Nb4In3 (I4/mmm)

This crystal was modelled from V4Al3 (I4/mmm) by replacing V by Nb, then replacing Al by In.

The geometry is from r2SCAN (VASP, 450 eV cutoff) under symmetry constraints. Values from PBEsol (VASP) and the machine-learned potential PET-OMat-S follow a separate relaxation.

Computing times, on virtual CPUs of a shared Intel Xeon server
Method | k-points | One run
r2SCAN (VASP) | 11×11×11 | not given
PBEsol (VASP) | 11×11×11 | not given
PET-OMat-S | n/a | under 1 s on 1 CPU
PBEsol+DMFT (w2dynamics) | 10×10×10 | 18 min on 8 CPUs
One run is the wall time to compute the 7-atom cell from scratch, at fixed geometry with those k-points, plus any analysis of its bands, orbitals and charges, which differs between methods. DMFT's k-points and times are for primitive cells, which can have fewer atoms, and one run covers its bands and all the iterations of its loop.

The density of states is a broadened average over interpolated bands, and can be 20% or more from the value at the Fermi level itself.

The crystal is tetragonal (I4/mmm). Its primitive cell in JSON:
{"lattice_angstrom": [[0.0, -3.5452, 0.0], [-3.5452, 0.0, 0.0], [1.7726, -1.7726, -11.0746]], "species": ["In", "In", "In", "Nb", "Nb", "Nb", "Nb"], "fractional": [[0.0, 0.0, 0.0], [0.2884, 0.7116, 0.4231], [0.7116, 0.2884, 0.5769], [0.1344, 0.8656, 0.7313], [0.8656, 0.1344, 0.2687], [0.4215, 0.5785, 0.157], [0.5785, 0.4215, 0.843]]}

At 0 K, PET-OMat-S finds no imaginary vibration in a supercell of 28 atoms.

Method | Formation energy (eV/atom) | Volume per atom (Å³) | Bulk modulus (GPa) | Density of states at E_F (states/eV per atom)
r2SCAN | −0.022 | 19.88 | n/a | 0.56
PBEsol | 0.020 | 19.36 | n/a | 0.64
PET-OMat-S | 0.055 | 20.21 | 110 | n/a

It has no band gap in r2SCAN, and the states at the Fermi level are mainly Nb d. Dynamical mean-field theory (PBEsol+DMFT in w2dynamics; U = 3 eV and J = 0.48 eV on Nb d) describes the paramagnet at 600 K. Such results depend on U and J. The paramagnet is a Fermi liquid. It has a mass enhancement of 1.1 and no large unscreened d moment.